Relaxed structures: Ta2WMoP4

In Ta2WMoP4, every Mo atom was replaced by V, Cr or Nb. Each began in the structure of Ta2WMoP4, and the atoms and the lattice relaxed within its symmetry.

Ta2WNbP4 (P3m1), relaxed in PBEsol (VASP):
{"group": "P3m1", "cell": {"a": 3.269, "c": 13.12}, "sites": [["Nb", "1a", 0, 0, 0.7466], ["P", "1b", "1/3", "2/3", 0.1268], ["P", "1b", "1/3", "2/3", 0.3798], ["P", "1b", "1/3", "2/3", 0.6204], ["P", "1b", "1/3", "2/3", 0.8731], ["Ta", "1a", 0, 0, 0.0001], ["Ta", "1a", 0, 0, 0.2533], ["W", "1a", 0, 0, 0.5]]}
